Relaxed structures: Cu5Al4

A uniaxial stress strained Cu5Al4 along [100]. Positive strain is tensile. Indices refer to the conventional cell of the ordered crystal (I4/mmm). On the cubic axes of the simpler crystal in which Al and Cu aren't told apart, [100] is of the type <110>. The atoms and the rest of the lattice relaxed, so that the only stress is the imposed one.

Cu5Al4 (I4/mmm), relaxed in PBEsol (GPAW):
{"group": "I4/mmm", "cell": {"a": 7.891, "c": 3.746}, "sites": [["Al", "8i", 0, 0.318, 0], ["Cu", "2a", 0, 0, 0], ["Cu", "8h", 0.1671, 0.1671, 0.5]]}

Cu5Al4 (I4/mmm), -1% uniaxial strain along [100], relaxed in r2SCAN (VASP):
{"group": "Immm", "cell": {"a": 3.757, "b": 7.786, "c": 7.899}, "sites": [["Al", "4g", 0, 0.32, 0], ["Al", "4i", 0, 0, 0.3178], ["Cu", "2a", 0, 0, 0], ["Cu", "8l", 0, 0.3323, 0.333]]}

Cu5Al4 (I4/mmm), -1% uniaxial strain along [100], relaxed in PBEsol (GPAW):
{"group": "Immm", "cell": {"a": 3.751, "b": 7.814, "c": 7.947}, "sites": [["Al", "4g", 0, 0.3195, 0], ["Al", "4i", 0, 0, 0.3164], ["Cu", "2a", 0, 0, 0], ["Cu", "8l", 0, 0.3324, 0.3336]]}

Cu5Al4 (I4/mmm), -2% uniaxial strain along [100], relaxed in r2SCAN (VASP):
{"group": "Immm", "cell": {"a": 3.769, "b": 7.707, "c": 7.927}, "sites": [["Al", "4g", 0, 0.3207, 0], ["Al", "4i", 0, 0, 0.3169], ["Cu", "2a", 0, 0, 0], ["Cu", "8l", 0, 0.3321, 0.3335]]}

Cu5Al4 (I4/mmm), -2% uniaxial strain along [100], relaxed in PBEsol (GPAW):
{"group": "Immm", "cell": {"a": 3.759, "b": 7.735, "c": 7.989}, "sites": [["Al", "4g", 0, 0.3206, 0], ["Al", "4i", 0, 0, 0.315], ["Cu", "2a", 0, 0, 0], ["Cu", "8l", 0, 0.3319, 0.3343]]}

Cu5Al4 (I4/mmm), -3% uniaxial strain along [100], relaxed in r2SCAN (VASP):
{"group": "Immm", "cell": {"a": 3.785, "b": 7.628, "c": 7.944}, "sites": [["Al", "4g", 0, 0.3213, 0], ["Al", "4i", 0, 0, 0.3161], ["Cu", "2a", 0, 0, 0], ["Cu", "8l", 0, 0.332, 0.3339]]}

Cu5Al4 (I4/mmm), -3% uniaxial strain along [100], relaxed in PBEsol (GPAW):
{"group": "Immm", "cell": {"a": 3.771, "b": 7.656, "c": 8.023}, "sites": [["Al", "4g", 0, 0.3215, 0], ["Al", "4i", 0, 0, 0.3137], ["Cu", "2a", 0, 0, 0], ["Cu", "8l", 0, 0.3317, 0.335]]}

Cu5Al4 (I4/mmm), -3% uniaxial strain along [100], other dimensions held, relaxed in r2SCAN (VASP):
{"group": "Immm", "cell": {"a": 3.746, "b": 7.628, "c": 7.864}, "sites": [["Al", "4g", 0, 0.321, 0], ["Al", "4i", 0, 0, 0.3173], ["Cu", "2a", 0, 0, 0], ["Cu", "8l", 0, 0.3321, 0.3335]]}

Cu5Al4 (I4/mmm), -3% uniaxial strain along [100], other dimensions held, relaxed in PBEsol (GPAW):
{"group": "Immm", "cell": {"a": 3.744, "b": 7.656, "c": 7.893}, "sites": [["Al", "4g", 0, 0.3208, 0], ["Al", "4i", 0, 0, 0.316], ["Cu", "2a", 0, 0, 0], ["Cu", "8l", 0, 0.3321, 0.3341]]}
